Relaxed structures: ScNbSi2

In ScNbSi2, every Sc atom was replaced by Y, Lu or Hf. Each began in the structure of ScNbSi2, and the atoms and the lattice relaxed within its symmetry.

LuNbSi2 (Pmc21), held on the lattice of ScNbSi2, relaxed in PBE:
{"group": "Pmc2_1", "cell": {"a": 3.731, "b": 5.187, "c": 6.787}, "sites": [["Lu", "2b", 0.5, 0.3742, 0.326], ["Nb", "2a", 0, 0.1239, 0.6766], ["Si", "2a", 0, 0.3811, 0.0406], ["Si", "2b", 0.5, 0.111, 0.9568]]}
